Sr2Pt4AgBi3 (P-4m2)

Sr2Pt4AgBi3 was modelled from Sr2Pt4AgSb3 (P-4m2) by replacing Sb by Bi.

Method
Structure relaxed by r2SCAN in the program VASP. Relaxed separately: PBEsol (VASP), the machine-learned potential PET-MAD-S 1.6 and N12 (VASP).

Computing times, on virtual CPUs of a shared Intel Xeon server
Method | k-points | One run
r2SCAN (VASP) | 7×7×3 | 3.9 min on 2 CPUs
PBEsol (VASP) | 7×7×3 | 3.6 min on 1 CPU
N12 (VASP) | 7×7×3 | 3.8 min on 1 CPU
PET-MAD-S 1.6 | n/a | under 1 s on 1 CPU
One run is the wall time to compute the 10-atom cell from scratch, at fixed geometry with those k-points, plus any analysis of its bands, orbitals and charges, which differs between methods.

A machine-learned potential finds that this structure, once disturbed, distorts and gains at least 35 meV per atom. N12 is a nonseparable gradient functional of the Minnesota family, fitted to molecules and solids. The density of states is a broadened average over interpolated bands, and can be 20% or more from the value at the Fermi level itself.

Structure
The crystal is tetragonal (P-4m2). Its primitive cell in extended XYZ format, in Å:
10
Lattice="0 4.8413 0 0 0 4.8413 10.5106 0 0" pbc="T T T"
Sr 2.626 0 2.421
Sr 7.884 2.421 0
Ag 5.255 2.421 2.421
Bi 5.255 0 0
Bi 9.193 0 2.421
Bi 1.318 2.421 0
Pt 0 0 0
Pt 0 2.421 2.421
Pt 6.515 0 2.421
Pt 3.995 2.421 0

Properties
Formation energy (eV/atom): r2SCAN gives −0.558, PBEsol gives −0.469, PET-MAD-S 1.6 gives −0.535, N12 gives −0.402
Volume per atom (Å³): r2SCAN gives 24.63, PBEsol gives 24.06, PET-MAD-S 1.6 gives 24.48, N12 gives 24.42
Density of states at E_F (states/eV per atom): r2SCAN gives 0.41, PBEsol gives 0.46, N12 gives 0.48

It has no band gap in r2SCAN.

Stability
At 0 K, PET-MAD-S 1.6 finds it unstable, with imaginary vibration at the zone centre (down to 53i cm⁻¹).